Relaxed structures: Hg2SSe

In Hg2SSe, one Hg atom in 18 (site 3 of 6) was replaced by Al, Ga or Cd. All runs used one cell of 36 atoms, in which the atoms and the lattice relaxed.

Al substituting for Hg (site 3 of 6) in Hg2SSe (P3m1), 1 in 18, relaxed in PBEsol (VASP):
{"group": "P31m", "cell": {"a": 7.365, "c": 20.709}, "sites": [["Al", "1a", 0, 0, 0.328], ["Hg", "1a", 0, 0, 0.6772], ["Hg", "2b", "1/3", "2/3", 0.3311], ["Hg", "2b", "1/3", "2/3", 0.6554], ["Hg", "3c", 0, 0.3167, 0.4892], ["Hg", "3c", 0, 0.3381, 0.0114], ["Hg", "3c", 0, 0.658, 0.8359], ["Hg", "3c", 0, 0.6652, 0.1724], ["S", "1a", 0, 0, 0.2176], ["S", "2b", "1/3", "2/3", 0.2084], ["S", "3c", 0, 0.2989, 0.3632], ["S", "3c", 0, 0.6702, 0.0499], ["Se", "1a", 0, 0, 0.5447], ["Se", "2b", "1/3", "2/3", 0.5276], ["Se", "3c", 0, 0.3274, 0.8828], ["Se", "3c", 0, 0.6567, 0.7077]]}

Ga substituting for Hg (site 3 of 6) in Hg2SSe (P3m1), 1 in 18, relaxed in PBEsol (VASP):
{"group": "P31m", "cell": {"a": 7.368, "c": 20.719}, "sites": [["Ga", "1a", 0, 0, 0.3278], ["Hg", "1a", 0, 0, 0.6765], ["Hg", "2b", "1/3", "2/3", 0.331], ["Hg", "2b", "1/3", "2/3", 0.656], ["Hg", "3c", 0, 0.3176, 0.4893], ["Hg", "3c", 0, 0.3377, 0.0113], ["Hg", "3c", 0, 0.6587, 0.836], ["Hg", "3c", 0, 0.6648, 0.1723], ["S", "1a", 0, 0, 0.2163], ["S", "2b", "1/3", "2/3", 0.2083], ["S", "3c", 0, 0.3025, 0.3634], ["S", "3c", 0, 0.6699, 0.0497], ["Se", "1a", 0, 0, 0.5442], ["Se", "2b", "1/3", "2/3", 0.5283], ["Se", "3c", 0, 0.3279, 0.8827], ["Se", "3c", 0, 0.6572, 0.7079]]}

Cd substituting for Hg (site 3 of 6) in Hg2SSe (P3m1), 1 in 18, relaxed in PBEsol (VASP):
{"group": "P31m", "cell": {"a": 7.359, "c": 20.876}, "sites": [["Cd", "1a", 0, 0, 0.3299], ["Hg", "1a", 0, 0, 0.6631], ["Hg", "2b", "1/3", "2/3", 0.3299], ["Hg", "2b", "1/3", "2/3", 0.6623], ["Hg", "3c", 0, 0.3328, 0.4887], ["Hg", "3c", 0, 0.3335, 0.011], ["Hg", "3c", 0, 0.6664, 0.8363], ["Hg", "3c", 0, 0.6673, 0.1706], ["S", "1a", 0, 0, 0.2084], ["S", "2b", "1/3", "2/3", 0.2074], ["S", "3c", 0, 0.3316, 0.367], ["S", "3c", 0, 0.6668, 0.0478], ["Se", "1a", 0, 0, 0.5366], ["Se", "2b", "1/3", "2/3", 0.5359], ["Se", "3c", 0, 0.3331, 0.8827], ["Se", "3c", 0, 0.6662, 0.7095]]}
